Relaxed structures: CoSeS

Superlattices of CoSeS and CoTeS were built with (100) interfaces. Each has n planes of Se and then n of Te, and n was varied. Indices refer to the conventional cell of the ordered crystal (Pmn21). Each stands free: its atoms and lattice relaxed, so the two kinds of layer share one in-plane lattice. The two pure crystals are given unstrained, in the same structure.

CoSeS (Pmn21), spin-polarized, relaxed in PBEsol (VASP):
{"group": "Pmn2_1", "cell": {"a": 3.49, "b": 4.649, "c": 5.545}, "sites": [["Co", "2a", 0, 0.2307, 0.9997], ["S", "2a", 0, 0.0336, 0.6331], ["Se", "2a", 0, 0.4625, 0.3755]]}

CoSeS (Pmn21), spin-polarized, relaxed in BEEF-vdW (VASP):
{"group": "Pmn2_1", "cell": {"a": 3.587, "b": 4.733, "c": 5.738}, "sites": [["Co", "2a", 0, 0.2329, 0.0006], ["S", "2a", 0, 0.0483, 0.6261], ["Se", "2a", 0, 0.4518, 0.3816]]}

Co2TeSeS2 (Pm), 1 + 1 superlattice, relaxed in PBEsol (VASP):
{"group": "Pm", "cell": {"a": 4.805, "b": 3.549, "c": 5.662, "beta": 92.81}, "sites": [["Co", "1a", 0.7782, 0, 0.9888], ["Co", "1b", 0.2201, 0.5, 0.508], ["S", "1a", 0.9735, 0, 0.6412], ["S", "1b", 0.0216, 0.5, 0.1387], ["Se", "1b", 0.4743, 0.5, 0.8713], ["Te", "1a", 0.5323, 0, 0.3686]]}

Co2TeSeS2 (Pm), 1 + 1 superlattice, relaxed in BEEF-vdW (VASP) (doubtful: the cells may be in different spin or electronic states, so their differences needn't come from the stated change):
{"group": "Pm", "cell": {"a": 4.93, "b": 3.616, "c": 5.808, "beta": 93.37}, "sites": [["Co", "1a", 0.7765, 0, 0.989], ["Co", "1b", 0.2239, 0.5, 0.5071], ["S", "1a", 0.9694, 0, 0.6392], ["S", "1b", 0.0206, 0.5, 0.1397], ["Se", "1b", 0.475, 0.5, 0.871], ["Te", "1a", 0.5346, 0, 0.3707]]}

Co2TeSeS2 (P21), 2 + 2 superlattice, relaxed in PBEsol (VASP):
{"group": "P2_1", "cell": {"a": 4.784, "b": 5.67, "c": 7.111, "beta": 90.32}, "sites": [["Co", "2a", 0.2181, 0.993, 0.8682], ["Co", "2a", 0.2252, 0.0027, 0.3828], ["S", "2a", 0.0215, 0.6378, 0.8722], ["S", "2a", 0.0342, 0.6367, 0.3774], ["Se", "2a", 0.4729, 0.3729, 0.3763], ["Te", "2a", 0.4609, 0.3735, 0.8709]]}

Co2TeSeS2 (P21), 2 + 2 superlattice, relaxed in BEEF-vdW (VASP) (doubtful: the cells may be in different spin or electronic states, so their differences needn't come from the stated change):
{"group": "P2_1", "cell": {"a": 4.893, "b": 5.818, "c": 7.259, "beta": 90.33}, "sites": [["Co", "2a", 0.2221, 0.9939, 0.8673], ["Co", "2a", 0.2272, 0.0018, 0.3837], ["S", "2a", 0.028, 0.6354, 0.8723], ["S", "2a", 0.0352, 0.6352, 0.3771], ["Se", "2a", 0.4705, 0.3748, 0.3765], ["Te", "2a", 0.4591, 0.3754, 0.8707]]}

CoTeS (Pmn21), spin-polarized, relaxed in PBEsol (VASP):
{"group": "Pmn2_1", "cell": {"a": 3.637, "b": 4.88, "c": 5.785}, "sites": [["Co", "2a", 0, 0.2134, 0.9969], ["S", "2a", 0, 0.0256, 0.6398], ["Te", "2a", 0, 0.468, 0.3716]]}

CoTeS (Pmn21), spin-polarized, relaxed in BEEF-vdW (VASP):
{"group": "Pmn2_1", "cell": {"a": 3.74, "b": 4.961, "c": 6.0}, "sites": [["Co", "2a", 0, 0.2202, 0.9991], ["S", "2a", 0, 0.0398, 0.6329], ["Te", "2a", 0, 0.4602, 0.3763]]}
